Relaxed structures: TiSi2

The crystal structure of TiSi2 was changed from Fddd to Cmcm, MoSi2 type, fluorite or AlB2 type. The composition was held, and the atoms and the lattice relaxed within each structure's symmetry.

TiSi2 (Fddd), relaxed in LAK (VASP):
{"group": "Fddd", "origin": 2, "cell": {"a": 4.793, "b": 8.241, "c": 8.566}, "sites": [["Si", "16f", 0.125, 0.2861, 0.125], ["Ti", "8b", 0.125, 0.125, 0.625]]}

TiSi2 (Cmcm), relaxed in LAK (VASP):
{"group": "Cmcm", "cell": {"a": 3.545, "b": 13.555, "c": 3.57}, "sites": [["Si", "4c", 0, 0.2499, 0.25], ["Si", "4c", 0, 0.442, 0.75], ["Ti", "4c", 0, 0.1026, 0.75]]}

TiSi2 (I4/mmm), unstable to distortion according to a learned potential, relaxed in LDA (ABINIT):
{"group": "I4/mmm", "cell": {"a": 3.146, "c": 8.256}, "sites": [["Si", "4e", 0, 0, 0.3283], ["Ti", "2a", 0, 0, 0]]}

TiSi2 (I4/mmm), unstable to distortion according to a learned potential, relaxed in LAK (VASP):
{"group": "I4/mmm", "cell": {"a": 3.174, "c": 8.45}, "sites": [["Si", "4e", 0, 0, 0.3232], ["Ti", "2a", 0, 0, 0]]}

TiSi2 (Fm-3m), unstable to distortion according to a learned potential, relaxed in LAK (VASP):
{"group": "Fm-3m", "cell": {"a": 5.972}, "sites": [["Si", "8c", 0.25, 0.25, 0.25], ["Ti", "4a", 0, 0, 0]]}
